Mn3Pt9B5 (Amm2)

The starting structure is that of Pt9Cu3B5 (P-62m), with Cu replaced by Mn.

VASP relaxed the atoms and the lattice in PBE, with PBE PAW potentials (B, Mn_pv, Pt), a 520 eV cutoff, Gaussian smearing of 0.1 eV and 4×4×9 k-points along the computed cell's own vectors. The spins are collinear and spin–orbit coupling is left out, so no moment has an orbital part. An atom's moment is the part within a sphere round it, so the atoms' moments needn't add up to the cell's. In a test, such moments on V to Ni lay typically 0.2 to 0.4 μB from measured ordered moments. In a test, a search of spin orders like the one below ended with antiparallel spins for three in four known antiferromagnets, and with parallel ones for seven in eight ferromagnets.

Computing times, on virtual CPUs of a shared Intel Xeon server
Method | k-points | Work | Runs | Total CPU time
PBE (VASP) | 4×4×9 | 1 cell of 17 atoms, relaxed | 6 | 1.7 h
A total includes any relaxation, mostly from another method's geometry, and further runs for band edges, spin states, other properties or references, whose cells and meshes can differ.

The relaxed crystal lies within 0.1 Å of the higher symmetry P-62m. In a test of crystals so near a higher symmetry, about one in twenty had stopped over 1 meV per atom short of its minimum. The PBE formation energy is against the pure elements, each relaxed by the same method, and has no fitted corrections. In a test on known compounds, such values lay typically 0.05 eV per atom from measured enthalpies, and over 0.18 in one case of ten. It doesn't show whether the crystal is stable against other compounds.

The crystal is orthorhombic, Amm2 (No. 38), with a = 3.105 Å, b = 15.681 Å, c = 9.015 Å. These and the sites are of the conventional cell, and the computed one has 17 atoms.

Element | Site | Position | Spin moment in PBE (μB)
B | 4e | 1/2, 0.0936, 0.0938 | −0.01
B | 2b | 1/2, 0, 0.8083 | 0.00
B | 4d | 0, 0.3326, 0.0002 | −0.01
Mn | 4d | 0, 0.2624, 0.2632 | 3.89
Mn | 2a | 0, 0, 0.4766 | −3.91
Pt | 4e | 1/2, 0.1254, 0.3335 | 0.01
Pt | 4e | 1/2, 0.3940, 0.1458 | 0.00
Pt | 4e | 1/2, 0.2278, 0.0217 | 0.09
Pt | 4d | 0, 0.4118, 0.4107 | 0.04
Pt | 2a | 0, 0, 0.1770 | −0.05

Property | Method and value
Net spin moment of the 17-atom cell | PBE gives 4.22 μB
Formation energy | PBE gives −0.262 eV/atom
Volume | PBE gives 12.91 Å³ per atom

In PBE the state given has antiparallel spins that don't cancel, and no gap or one of under 0.1 eV. Its spins started with sizes of 4 μB on Mn. The crystal was first relaxed from a start with parallel spins, and one other pattern of signs was then tried at that geometry. That lay 78 meV per atom of Mn below the first state, so it was relaxed in its turn and is the one given. The first had parallel spins, with a net moment of 13.01 μB for this cell. An order that wasn't tried may lie lower. The relaxation kept the symmetry of the atoms and their starting spins. Any distortions of under 0.02 Å were then averaged out. The crystal started in the space group P-62m and ended in Amm2. That change may belong to this one state at 0 K, and need not be seen in a sample.